Relaxed structures: Bi2SSe2

Sheets with different numbers of (0001) layers were taken from layered Bi2SSe2, stacked as in the bulk. Indices refer to the conventional cell of the ordered crystal (R-3m). Each sheet stands free in vacuum, and its atoms and in-plane lattice relaxed.

A sheet of Bi2SSe2 (R-3m), 3 layers, relaxed in PBE+D3(BJ) (GPAW):
15
Lattice="4.0833 0 0 -2.0416 3.5362 0 0 0 38.5313" pbc="T T F"
Se 2.042 1.179 6.436
Bi 0 2.357 8.036
S 0 0 9.854
Bi 2.042 1.179 11.665
Se 0 2.357 13.269
Se 0 0 15.851
Bi 2.042 1.179 17.454
S 0 2.357 19.266
Bi 0 0 21.077
Se 2.042 1.179 22.68
Se 0 2.357 25.262
Bi 0 0 26.867
S 2.042 1.179 28.678
Bi 0 2.357 30.495
Se 0 0 32.095
